Relaxed structures: Hf6C5

The amount of Cl in Hf6C5 was varied, by putting it in place of one C atom (site 3 of 3) in cells of 33 and 11 atoms. In each cell the atoms and the lattice relaxed.

Cl substituting for C (site 3 of 3) in Hf6C5 (C2/m), 6.67% Cl, relaxed in r2SCAN (our DFT code):
33
Lattice="-0.9427 -4.9476 -5.3848 -0.9427 4.9476 -5.3848 7.6724 0 -5.3845" pbc="T T T"
C 1.956 -0.003 -13.458
Hf 5.855 0.009 -12.203
Hf 5.602 -3.203 -12.07
Hf 0.219 -0.116 -12.089
Hf 5.728 3.214 -12.146
C 3.858 -3.295 -10.769
C 1.009 -1.673 -10.753
C 6.707 -1.673 -10.786
Hf 2.114 -3.203 -9.469
Hf 4.859 -1.729 -9.381
Hf 4.849 1.725 -9.415
Hf 1.988 3.214 -9.393
Hf 1.861 0.009 -9.336
Hf 4.719 4.937 -9.345
Cl 0.022 -3.287 -8.077
C 5.76 -3.297 -8.077
C 2.893 -1.665 -8.075
C 0.022 -0.007 -8.077
C 5.76 -0.003 -8.081
C 2.899 1.651 -8.076
C 5.766 3.283 -8.079
Hf 3.94 -0.011 -6.809
Hf 0.921 1.711 -6.761
Hf 3.8 3.219 -6.773
Hf 3.81 -3.223 -6.739
Hf 1.024 -1.567 -6.627
C 1.927 -3.301 -5.396
C 4.801 -1.647 -5.385
C -0.941 1.647 -5.373
Hf -0.175 -0.116 -4.065
Hf -0.037 3.381 -4.142
Hf 0.065 -3.237 -4.009
C 0.965 -1.639 -2.692

Cl substituting for C (site 3 of 3) in Hf6C5 (C2/m), 6.67% Cl, relaxed in PBEsol (VASP):
33
Lattice="-0.9348 -4.9069 -5.3431 -0.9348 4.9069 -5.3431 7.6107 0 -5.3433" pbc="T T T"
C 1.943 -0.002 -13.354
Hf 5.804 0.007 -12.102
Hf 5.684 3.194 -12.052
Hf 5.566 -3.185 -11.983
Hf 0.208 -0.108 -12
C 3.827 -3.269 -10.686
C 1 -1.659 -10.669
C 6.655 -1.659 -10.704
Hf 2.088 -3.185 -9.39
Hf 4.816 -1.708 -9.313
Hf 1.851 0.007 -9.271
Hf 4.806 1.704 -9.343
Hf 1.971 3.194 -9.321
Hf 4.688 4.898 -9.281
Cl 0.022 -3.254 -8.015
C 5.714 -3.269 -8.017
C 2.87 -1.651 -8.01
C 0.022 -0.007 -8.015
C 5.712 -0.002 -8.018
C 2.876 1.638 -8.012
C 5.72 3.256 -8.02
Hf 3.784 -3.203 -6.687
Hf 3.902 -0.008 -6.749
Hf 0.919 1.693 -6.706
Hf 3.774 3.199 -6.717
Hf 1.015 -1.559 -6.581
C 1.913 -3.274 -5.352
C 4.762 -1.633 -5.343
C -0.934 1.633 -5.335
Hf -0.036 3.348 -4.105
Hf 0.06 -3.214 -3.98
Hf -0.164 -0.108 -4.029
C 0.957 -1.629 -2.672

Cl substituting for C (site 3 of 3) in Hf6C5 (C2/m), 6.67% Cl, relaxed in PBE (our DFT code):
33
Lattice="-0.9448 -4.9603 -5.3996 -0.9448 4.9603 -5.3996 7.6955 0 -5.4003" pbc="T T T"
C 1.965 -0.003 -13.495
Hf 5.872 0.008 -12.235
Hf 5.747 3.224 -12.18
Hf 5.621 -3.214 -12.105
Hf 0.22 -0.115 -12.124
C 3.871 -3.303 -10.8
C 1.013 -1.678 -10.782
C 6.728 -1.678 -10.818
Hf 2.12 -3.214 -9.494
Hf 4.873 -1.731 -9.409
Hf 1.87 0.008 -9.364
Hf 4.863 1.726 -9.442
Hf 1.995 3.224 -9.419
Hf 4.736 4.95 -9.374
Cl 0.023 -3.291 -8.1
C 5.778 -3.306 -8.102
C 2.902 -1.668 -8.096
C 0.023 -0.007 -8.1
C 5.776 -0.003 -8.104
C 2.908 1.654 -8.098
C 5.784 3.292 -8.104
Hf 3.823 -3.234 -6.757
Hf 3.95 -0.01 -6.825
Hf 0.927 1.714 -6.778
Hf 3.813 3.229 -6.79
Hf 1.029 -1.57 -6.645
C 1.934 -3.31 -5.41
C 4.815 -1.651 -5.4
C -0.944 1.651 -5.39
Hf -0.039 3.39 -4.155
Hf -0.174 -0.115 -4.075
Hf 0.064 -3.247 -4.022
C 0.968 -1.645 -2.7

Cl substituting for C (site 3 of 3) in Hf6C5 (C2/m), 20% Cl, relaxed in r2SCAN (our DFT code):
11
Lattice="2.9324 -5.0061 -0.0038 2.9324 5.0061 -0.0038 -1.9773 0 5.4251" pbc="T T T"
C 2.932 -1.729 -0.004
C 2.932 1.661 -0.004
Hf 0.906 -1.581 1.266
Hf 3.709 -0.145 1.348
Hf 1.166 1.757 1.292
Cl 1.944 -3.325 2.709
C 1.944 -0.014 2.709
C 1.944 3.345 2.709
Hf 0.178 -0.145 4.07
Hf 2.722 1.757 4.125
Hf 2.981 -1.581 4.152

Cl substituting for C (site 3 of 3) in Hf6C5 (C2/m), 20% Cl, relaxed in PBEsol (VASP):
11
Lattice="2.9042 -4.9603 -0.0021 2.9042 4.9603 -0.0021 -1.9552 0 5.3806" pbc="T T T"
C 2.904 -1.707 -0.002
C 2.904 1.646 -0.002
Hf 0.909 -1.581 1.264
Hf 3.684 -0.13 1.342
Hf 1.141 1.738 1.292
Cl 1.927 -3.295 2.688
C 1.927 -0.012 2.688
C 1.927 3.315 2.688
Hf 0.17 -0.13 4.034
Hf 2.945 -1.581 4.113
Hf 2.712 1.738 4.084

Cl substituting for C (site 3 of 3) in Hf6C5 (C2/m), 20% Cl, relaxed in PBE (our DFT code):
11
Lattice="2.9426 -5.0206 -0.0032 2.9426 5.0206 -0.0032 -1.983 0 5.441" pbc="T T T"
C 2.943 -1.733 -0.003
C 2.943 1.667 -0.003
Hf 0.913 -1.589 1.273
Hf 1.169 1.762 1.299
Hf 3.723 -0.143 1.354
Cl 1.951 -3.336 2.717
C 1.951 -0.014 2.717
C 1.951 3.356 2.717
Hf 0.179 -0.143 4.08
Hf 2.734 1.762 4.136
Hf 2.989 -1.589 4.162
